Mn2BiS (R-3m)

Mn2BiS was modelled from Mg2BiS (R-3m) by replacing Mg by Mn.

How was it computed?
The DFT code relaxed the cell in r2SCAN, with the DFT code's soft PAW datasets, plane waves to 500 eV, Gaussian smearing of 0.1 eV. A copy was also relaxed with the hybrid HSE06 and PBEsol.

Computing times, on virtual CPUs of a shared AMD EPYC server
Method | k-points | One run
r2SCAN | 13×13×13 | 2.3 min on 1 CPU
PBEsol | 13×13×13 | 74 s on 1 CPU
HSE06 | 11×11×11 | 43 s on 16 CPUs
One run is the wall time to compute the 4-atom cell from scratch, at fixed geometry with those k-points, plus any analysis of its bands, orbitals and charges, which differs between methods.

r2SCAN tends to overstate a metal's moments. The formation energy's elemental references include antiferromagnetic fcc Mn and the S8 molecule. HSE06 tends to make a metal's bands too wide and its moments too large, so a GGA is often nearer to measurement. The density of states is a broadened average over interpolated bands, and can be 20% or more from the value at the Fermi level itself. Bulk Mn2BiS was computed with parallel spins. At its relaxed geometry under PBEsol, the lower of two antiparallel starts ends within 15 meV per magnetic atom, so the true order is left open. That test may not hold for r2SCAN, which finds much larger moments.

Where are the atoms?
The crystal is trigonal, R-3m (No. 166, hexagonal axes), with a = 3.776 Å, c = 20.219 Å. Its sites are Mn 6c (0, 0, 0.2374); S 3b (0, 0, 1/2); Bi 3a (0, 0, 0).

What is known of its stability?
At 0 K, r2SCAN finds no imaginary vibration at the zone centre, though the machine-learned potential SevenNet-l3i5 finds it unstable, with imaginary vibration in a supercell of 32 atoms (down to 99i cm⁻¹).

What does the calculation predict?
Property | r2SCAN | HSE06 | PBEsol
Formation energy (eV/atom) | −0.458 | −0.520 | −0.052
Spin moment per atom (μB) | 2.24 | 2.34 | 1.66
Volume per atom (Å³) | 20.80 | 21.55 | 17.37
Bulk modulus (GPa) | n/a | n/a | 67
Density of states at E_F (states/eV per atom) | 0.31 | 0.18 | 0.61

It has no band gap in r2SCAN, and the states at the Fermi level are mainly Mn d and Bi p. It has none in HSE06 either.